Relaxed structures: Cd2Ta2O7

Shear strain was applied to Cd2Ta2O7 between [001] and [110]. The strain is the decrease of the right angle between them, in hundredths of a radian. Only the atoms relaxed in the strained cells.

Cd2Ta2O7 (Fd-3m), +2.25% shear strain between [001] and [110], relaxed in PBEsol (VASP):
{"group": "C2/m", "cell": {"a": 12.595, "b": 7.35, "c": 7.35, "beta": 124.4}, "sites": [["Cd", "2b", 0, 0.5, 0], ["Cd", "2d", 0, 0.5, 0.5], ["Cd", "4e", 0.25, 0.25, 0], ["O", "4i", 0.0681, 0, 0.8166], ["O", "4i", 0.125, 0.5, 0.8742], ["O", "4i", 0.1819, 0.5, 0.4332], ["O", "8j", 0.1243, 0.194, 0.5685], ["O", "8j", 0.1257, 0.1923, 0.1835], ["Ta", "2a", 0, 0, 0], ["Ta", "2c", 0, 0, 0.5], ["Ta", "4f", 0.25, 0.25, 0.5]]}

Cd2Ta2O7 (Fd-3m), +4.5% shear strain between [001] and [110], relaxed in PBEsol (VASP):
{"group": "C2/m", "cell": {"a": 12.46, "b": 7.35, "c": 7.351, "beta": 123.54}, "sites": [["Cd", "2b", 0, 0.5, 0], ["Cd", "2d", 0, 0.5, 0.5], ["Cd", "4e", 0.25, 0.25, 0], ["O", "4i", 0.0681, 0, 0.8151], ["O", "4i", 0.1251, 0.5, 0.8734], ["O", "4i", 0.182, 0.5, 0.4345], ["O", "8j", 0.1236, 0.1949, 0.569], ["O", "8j", 0.1263, 0.1915, 0.185], ["Ta", "2a", 0, 0, 0], ["Ta", "2c", 0, 0, 0.5], ["Ta", "4f", 0.25, 0.25, 0.5]]}

Cd2Ta2O7 (Fd-3m), +6.75% shear strain between [001] and [110], relaxed in PBEsol (VASP):
{"group": "C2/m", "cell": {"a": 12.326, "b": 7.35, "c": 7.354, "beta": 122.67}, "sites": [["Cd", "2b", 0, 0.5, 0], ["Cd", "2d", 0, 0.5, 0.5], ["Cd", "4e", 0.25, 0.25, 0], ["O", "4i", 0.0682, 0, 0.8137], ["O", "4i", 0.1253, 0.5, 0.8726], ["O", "4i", 0.1821, 0.5, 0.4357], ["O", "8j", 0.1229, 0.1959, 0.5698], ["O", "8j", 0.127, 0.1908, 0.1863], ["Ta", "2a", 0, 0, 0], ["Ta", "2c", 0, 0, 0.5], ["Ta", "4f", 0.25, 0.25, 0.5]]}
